Relaxed structures: GaBNAs

In GaBNAs, every Ga atom was replaced by Al or In. Each began in the structure of GaBNAs, and the atoms and the lattice relaxed within its symmetry.

InBNAs (R3m), held on the lattice of GaBNAs, relaxed in PBEsol (VASP):
{"group": "R3m", "cell": {"a": 3.288, "c": 16.3}, "sites": [["As", "3a", 0, 0, 0.1388], ["B", "3a", 0, 0, 0.5152], ["In", "3a", 0, 0, 0.9899], ["N", "3a", 0, 0, 0.6062]]}
